Trigonal BaMgC2O6 from first principles

BaMgC2O6 was built from SrMgC2O6 (R-3; itself a constructed crystal) by replacing Sr by Ba.

Structure relaxed by r2SCAN in our DFT code. Also run on that structure: RPA@r2SCAN (VASP). Relaxed separately: the hybrid HSE06 (VASP) and PBEsol (our DFT code).

Computing times, on virtual CPUs of a shared AMD EPYC server
Method | k-points | One run
r2SCAN (our DFT code) | 7×7×7 | 59 s on 1 CPU
PBEsol (our DFT code) | 7×7×7 | 36 s on 1 CPU
r2SCAN+D4 (our DFT code) | 7×7×7 | 27 s on 1 CPU
OFR2 (VASP) | 7×7×7 | not given
HSEsol (VASP) | 3×3×3 | not given
HSE06 (VASP) | 3×3×3 | not given
RPA@r2SCAN (VASP) | n/a | not given
One run is the wall time to compute the 10-atom cell from scratch, at fixed geometry with those k-points, plus any analysis of its bands, orbitals and charges, which differs between methods. Semilocal runs correct the energies, forces and stresses of HSEsol (VASP) and HSE06 (VASP) for a coarse k-mesh, and a single run's time leaves them out. The RPA's time for a cell covers about twenty starts of its program, on the primitive cell and several k-meshes, which count as one run.

The formation energy's elemental references include diamond-cubic C. The RPA's numerical error is about 5 meV per atom in a crystal with a clear gap and 15 in one without, or at times three times that, so it doesn't resolve smaller differences. The HSE06 k-mesh is coarse, which can put its gap about 0.05 eV off.

The crystal is trigonal, R-3 (No. 148, hexagonal axes), with a = 5.030 Å, c = 16.672 Å. Its sites are C 6c (0, 0, 0.2395); O 18f (0.4902, 0.0409, 0.0917); Mg 3b (0, 0, 1/2); Ba 3a (0, 0, 0). Mg has 6 O at 2.06 Å.

Property | Method and value
Band gap (eV) | r2SCAN gives 4.96, HSE06 gives 6.41, PBEsol gives 4.42
Formation energy (eV/atom) | r2SCAN gives −2.352, HSE06 gives −2.273, PBEsol gives −2.237, RPA@r2SCAN gives −2.336
Volume per atom (Å³) | r2SCAN gives 12.18, HSE06 gives 12.34, PBEsol gives 12.14
Mean static permittivity | r2SCAN gives 10.4
Bulk modulus (GPa) | HSE06 gives 77, PBEsol gives 74
Harmonic-mean electron mass (m_e) | r2SCAN gives 0.945, HSE06 gives 0.932, PBEsol gives 1.006

In r2SCAN the valence edge is mainly O p. The cohesive energies that follow leave out zero-point motion and spin-orbit coupling. Auxiliary-field quantum Monte Carlo (AFQMC, in our DFT code with VASP) gives a cohesive energy of 5.83 ± 0.07 eV/atom at the r2SCAN geometry, while PBEsol gives 6.29, r2SCAN gives 5.91, Hartree-Fock gives 3.89 and the RPA on Hartree-Fock's orbitals gives 5.45.

A sample of this composition has been made, with a cell that fits R-3c (Effenberger et al., 2014).

At 0 K, r2SCAN finds no imaginary vibration at the zone centre, though PBEsol finds a vibration that is very soft or unstable.